Relaxed structures: Ag2ZnSnS4

In Ag2ZnSnS4, one S atom in 16 (site 1 of 3) was replaced by As, Br or Sb. All runs used one cell of 32 atoms, in which the atoms and the lattice relaxed.

As substituting for S (site 1 of 3) in Ag2ZnSnS4 (Pmn21), 1 in 16, spin-polarized, relaxed in r2SCAN:
32
Lattice="0.0155 7.2492 6.6794 -0.0156 -7.1278 6.55 7.7941 0.078 6.6147" pbc="T T T"
Sn -0.003 -1.124 3.31
S 1.997 -2.361 4.008
S 0.019 1.086 4.277
Ag 2 -2.238 6.503
Sn 3.877 1.199 6.637
Ag 2.011 4.884 6.69
S 1.884 2.406 7.327
S 5.852 2.405 7.322
As 1.777 -4.641 7.384
S -0.003 -0.987 7.518
S 3.919 -0.991 7.63
Ag 5.823 -4.677 9.771
Ag 5.875 2.518 9.849
Ag 1.964 2.433 9.868
Ag 1.948 -4.588 9.958
Zn 3.916 -0.986 9.982
Zn 3.926 6.151 10.016
S 5.807 -2.265 10.63
S 1.997 -2.181 10.694
S 5.836 4.926 10.697
S 3.883 -6.066 10.763
S 3.948 1.152 10.842
Zn 7.755 -5.97 13.209
Ag 5.844 -2.273 13.162
Ag 5.814 4.883 13.235
Zn 7.79 1.239 13.252
Sn 3.854 1.285 13.278
S 5.917 2.447 13.933
S 3.941 -0.949 14.234
S 7.775 6.241 14.193
Sn 7.784 -0.94 16.552
S 7.77 1.251 17.529

As substituting for S (site 1 of 3) in Ag2ZnSnS4 (Pmn21), 1 in 16, spin-polarized, relaxed in PBEsol:
32
Lattice="0.0126 7.091 6.6112 -0.0108 -7.0028 6.5162 7.7566 0.057 6.5647" pbc="T T T"
Sn -0.001 -1.111 3.282
S 2.001 -2.35 3.984
S 0.011 1.107 4.252
Ag 1.983 -2.173 6.431
Sn 3.862 1.169 6.6
Ag 1.988 4.806 6.629
S 1.864 2.379 7.303
S 5.845 2.376 7.292
As 1.754 -4.518 7.377
S 3.9 -1.045 7.564
Ag 5.8 -4.656 9.707
Ag 1.963 2.331 9.792
Ag 5.845 2.403 9.767
Ag 1.952 -4.57 9.898
Sn -0.001 -1.036 9.862
Zn 3.895 -1.02 9.906
Zn 3.907 5.991 9.914
S 5.773 -2.284 10.562
S 2.001 -2.204 10.65
S 5.794 4.768 10.615
S 3.88 -5.952 10.683
S 3.93 1.119 10.731
Ag 5.829 -2.241 13.039
Zn 7.73 -5.864 13.12
Ag 5.788 4.774 13.098
Sn 3.807 1.248 13.181
Zn 7.748 1.203 13.163
S 5.886 2.398 13.849
S 7.755 -0.951 13.994
S 7.724 6.063 14.034
S 3.937 -1.01 14.109
S 7.741 1.229 17.387

Br substituting for S (site 1 of 3) in Ag2ZnSnS4 (Pmn21), 1 in 16, relaxed in r2SCAN:
32
Lattice="-0.005 7.1734 6.6428 -0.0095 -7.159 6.6275 7.9088 0.0095 6.6265" pbc="T T T"
Sn 0.002 -1.149 3.328
S 2.024 -2.365 3.988
Ag 1.98 -1.993 6.432
Sn 3.883 1.085 6.64
Ag 2.083 4.781 6.606
Zn -0.001 1.113 6.689
S 5.841 2.329 7.336
S 1.917 2.315 7.36
Br 1.465 -4.598 7.49
S 0.061 6.106 7.549
S 4.019 -1.123 7.61
Ag 5.958 -4.822 9.874
Ag 2.046 2.325 9.917
Ag 5.95 2.399 9.874
Sn -0.003 -1.119 9.975
Zn 3.985 -1.086 9.972
Zn 3.978 6.013 9.95
Ag 1.964 -4.726 10.289
S 5.905 -2.353 10.63
S 2.038 -2.265 10.684
S 5.926 4.827 10.676
S 3.972 -6.158 10.836
S 4.025 1.041 10.84
S 0.013 1.084 10.965
S 7.872 1.052 10.956
Zn 7.592 -6.148 13.245
Ag 5.919 -2.394 13.154
Ag 6.008 4.781 13.205
Sn 4.007 1.182 13.333
S 6.104 2.387 14.009
S 7.848 -1.024 14.183
S 4.019 -1.122 14.261

Br substituting for S (site 1 of 3) in Ag2ZnSnS4 (Pmn21), 1 in 16, relaxed in PBEsol:
32
Lattice="-0.0108 7.0383 6.5852 -0.0089 -7.0186 6.5641 7.87 0.0087 6.563" pbc="T T T"
Sn 0.002 -1.131 3.308
S 2.029 -2.34 3.99
Ag 1.963 -1.932 6.392
Ag 2.046 4.721 6.535
Zn -0.001 1.116 6.629
Sn 3.863 1.085 6.583
S 1.89 2.314 7.324
S 5.842 2.321 7.285
Br 1.504 -4.519 7.426
S 4.002 -1.144 7.528
S 0.052 5.958 7.461
Ag 5.936 -4.748 9.778
Ag 2.026 2.278 9.824
Ag 5.905 2.334 9.766
Sn -0.004 -1.105 9.882
Zn 3.961 -1.083 9.874
Zn 3.954 5.888 9.873
Ag 1.953 -4.675 10.177
S 2.038 -2.257 10.605
S 5.86 -2.338 10.552
S 5.88 4.704 10.599
S 3.967 -6.006 10.705
S 3.991 1.046 10.705
S 7.814 1.089 10.848
S 0.015 1.113 10.851
Ag 5.876 -2.315 13.023
Zn 7.561 -6.024 13.111
Ag 5.967 4.722 13.076
Sn 3.989 1.166 13.206
S 6.076 2.379 13.905
S 7.797 -1.026 14.016
S 3.981 -1.144 14.13

Sb substituting for S (site 1 of 3) in Ag2ZnSnS4 (Pmn21), 1 in 16, spin-polarized, relaxed in r2SCAN:
32
Lattice="0.0181 7.2654 6.6741 -0.0154 -7.1727 6.5752 7.8633 0.065 6.6262" pbc="T T T"
S 2.013 -2.359 3.957
Ag 2.037 -2.078 6.423
Zn 0.008 1.151 6.66
Sn 3.902 1.191 6.659
Ag 2.038 4.906 6.725
S 1.902 2.396 7.342
S 5.88 2.388 7.327
Sb 1.76 -4.578 7.468
S 3.98 -1.004 7.638
Ag 5.863 -4.736 9.798
Sn 7.849 -1.079 9.918
Ag 1.987 2.399 9.912
Ag 5.933 2.505 9.861
Zn 3.959 -1.02 9.993
Zn 3.974 6.157 9.985
Ag 1.952 -4.622 10.211
S 5.863 -2.302 10.63
S 2.014 -2.172 10.743
S 5.893 4.929 10.683
S 3.926 -6.128 10.806
S 4.002 1.123 10.839
S 7.853 1.122 10.919
Zn 7.745 -6.078 13.227
Ag 5.941 -2.343 13.162
Ag 5.845 4.838 13.223
Sn 3.951 1.227 13.285
S 6 2.415 13.949
S 4.025 -1.018 14.23
S 7.853 -0.935 14.152
S 7.817 6.196 14.18
Sn 7.853 -0.984 16.575
S 7.828 1.212 17.542

Sb substituting for S (site 1 of 3) in Ag2ZnSnS4 (Pmn21), 1 in 16, spin-polarized, relaxed in PBEsol:
32
Lattice="0.0172 7.1155 6.6113 -0.0136 -7.0338 6.5232 7.834 0.0578 6.5694" pbc="T T T"
S 2.02 -2.34 3.951
Ag 2.018 -1.999 6.367
Zn 0.005 1.151 6.609
Sn 3.886 1.176 6.613
Ag 2.019 4.832 6.66
S 1.881 2.38 7.317
S 5.881 2.365 7.281
Sb 1.732 -4.459 7.436
S 3.973 -1.041 7.561
Ag 5.853 -4.682 9.715
Sn 7.823 -1.069 9.837
Ag 1.99 2.328 9.831
Ag 5.908 2.416 9.761
Zn 3.945 -1.029 9.903
Zn 3.961 6.012 9.894
Ag 1.958 -4.573 10.129
S 5.833 -2.299 10.552
S 5.86 4.787 10.6
S 3.93 -5.987 10.696
S 2.022 -2.168 10.679
S 3.988 1.114 10.717
S 7.816 1.148 10.825
Ag 5.92 -2.286 13.028
Zn 7.717 -5.962 13.109
Ag 5.832 4.752 13.081
Sn 3.915 1.202 13.172
S 5.97 2.386 13.852
S 7.814 -0.95 13.995
S 7.782 6.031 14.025
S 4.012 -1.059 14.098
Sn 7.829 -0.99 16.429
S 7.812 1.221 17.381
